Magnetic moments of KFeNiF5 (Imma)

The starting structure is that of CsPdNiF5 (Imma), with Ni replaced by Fe, Pd replaced by Ni, and Cs replaced by K.

Method
VASP relaxed the atoms and the lattice in PBE+U, with PBE PAW potentials (F, K_sv, Fe_pv, Ni_pv), a 520 eV cutoff, Gaussian smearing of 0.05 eV, U = 5.3 eV on Fe d, U = 6.2 eV on Ni d and 5×5×5 k-points along the computed cell's own vectors. r2SCAN was run once at that geometry, with no U, from the same starting spins. The spins are collinear and spin–orbit coupling is left out, so no moment has an orbital part. An atom's moment is the part within a sphere round it, so the atoms' moments needn't add up to the cell's. In a test, such moments on V to Ni lay typically 0.2 to 0.4 μB from measured ordered moments. In a test, a search of spin orders like the one below ended with antiparallel spins for three in four known antiferromagnets, and with parallel ones for seven in eight ferromagnets.

Computing times, on virtual CPUs of a shared server
Method | k-points | Work | Runs | Total CPU time
PBE+U (VASP) | 5×5×5 | 1 cell of 16 atoms, relaxed | 8 | 65 h
r2SCAN (VASP) | 5×5×5 | 1 cell of 16 atoms, fixed geometry | 1 | 13 h
A total includes any relaxation, mostly from another method's geometry, and further runs for band edges, spin states, other properties or references, whose cells and meshes can differ.

The PBE+U formation energy is against the pure elements, each relaxed by the same method but with no U on Fe or Ni. It includes the fitted corrections of Wang et al. (2021) that the Materials Project uses: −0.462 eV for each F, −2.256 eV for each Fe and −2.541 eV for each Ni. In a test on known compounds, such values lay typically 0.05 eV per atom from measured enthalpies, and over 0.18 in one case of ten. It doesn't show whether the crystal is stable against other compounds.

Results
Net spin moment of the 16-atom cell: PBE+U gives 4.00 μB, r2SCAN gives 5.76 μB
Formation energy: PBE+U gives −2.504 eV/atom
Volume: PBE+U gives 15.57 Å³ per atom

In PBE+U the state given has antiparallel spins that don't cancel, and a gap at the computed k-points. Its spins started with sizes of 5 μB on Fe and 3 μB on Ni. The crystal was first relaxed from a start with parallel spins, and one other pattern of signs was then tried at that geometry. That lay 5 meV per atom of Fe or Ni below the first state, so it was relaxed in its turn and is the one given. The first had parallel spins, with a net moment of 12.00 μB for this cell. So small a difference leaves the true order open. The relaxation kept the symmetry of the atoms and their starting spins. Any distortions of under 0.02 Å were then averaged out. r2SCAN reached another spin state than PBE+U did.

Structure
The crystal is orthorhombic (Imma). Its 16-atom cell in extended XYZ format, in Å:
16
Lattice="-3.1613 3.679 5.3532 3.1613 -3.679 5.3532 3.1613 3.679 -5.3532" pbc="T T T"
F 1.562 4.177 4.043
F 4.723 -0.498 1.31
F 1.599 4.177 1.31
F 1.599 3.181 -1.31
F 1.599 -0.498 1.31
F -1.562 4.177 4.043
F 0 1.84 0.874
F 3.161 1.84 4.479
F 1.562 0.498 6.663
F 1.562 -0.498 4.043
K 3.161 1.84 1.048
K 0 1.84 4.305
Fe 0 3.679 0
Fe 0 0 0
Ni 1.581 1.84 -2.677
Ni 1.581 -1.84 2.677

Spin moments in μB, in the same order of atoms:
PBE+U: −0.02 −0.02 −0.02 −0.02 −0.02 −0.02 0.05 0.05 −0.02 −0.02 0.00 0.00 3.78 3.78 −1.81 −1.81
r2SCAN: 0.02 0.02 0.02 0.02 0.02 0.02 0.10 0.10 0.02 0.02 0.00 0.00 3.98 3.98 −1.40 −1.40